Computed properties of PdAu5Zn4 (Cmmm)

This crystal was derived from Au3Cu2 (I4/mmm) by replacing 16.7% of the Au by Pd in an ordered pattern, then replacing Cu by Zn.

r2SCAN: meta-GGA DFT, gave the structure
PBEsol: plane-wave DFT, relaxed for itself
PET-OMat-S: machine-learned potential, relaxed for itself
HSEsol: hybrid DFT, relaxed for itself

Computing times, on virtual CPUs of a shared AMD EPYC server
Method | k-points | One run
r2SCAN | 8×8×8 | 3 min on 1 CPU
PBEsol | 8×8×8 | 1.8 min on 1 CPU
r2SCAN+rVV10 | 8×8×8 | 73 s on 1 CPU
HSE06 | 8×8×8 | 58 s on 16 CPUs
HSEsol | 8×8×8 | 75 s on 16 CPUs
PET-OMat-S | n/a | under 1 s on 1 CPU
One run is the wall time to compute the 10-atom cell from scratch, at fixed geometry with those k-points, plus any analysis of its bands, orbitals and charges, which differs between methods.

r2SCAN: This metal's shear constants change too much with the k-mesh or smearing to give. HSEsol tends to make a metal's bands too wide and its moments too large, so a GGA is often nearer to measurement. HSEsol is HSE06's screened hybrid on PBEsol in place of PBE. The density of states is a broadened average over interpolated bands, and can be 20% or more from the value at the Fermi level itself.

The crystal is orthorhombic (Cmmm). Its primitive cell in POSCAR format:
PdAu5Zn4
1.0
-3.0002 3.0002 0
-2.9954 -2.9954 0
1.4977 1.4977 8.708
Zn Pd Au
4 1 5
Direct
0 0.4053 0.8105
0.5 0.9055 0.811
0.5 0.0945 0.189
0 0.5947 0.1895
0 0 0
0.5 0.5 0
0 0.188 0.376
0.5 0.6922 0.3844
0.5 0.3078 0.6156
0 0.812 0.624

Property | r2SCAN | PBEsol | PET-OMat-S | HSEsol
Formation energy (eV/atom) | −0.268 | −0.264 | −0.265 | n/a
Volume per atom (Å³) | 15.65 | 15.31 | 16.20 | 15.30
Bulk modulus (GPa) | n/a | n/a | 120 | n/a
Density of states at E_F (states/eV per atom) | 0.27 | 0.29 | n/a | 0.24
Highest phonon at Γ (cm⁻¹) | n/a | 187 | 168 | n/a

It has no band gap in r2SCAN. It has none in HSE06 or HSEsol either.

At 0 K, PET-OMat-S finds no imaginary vibration in a supercell of 40 atoms.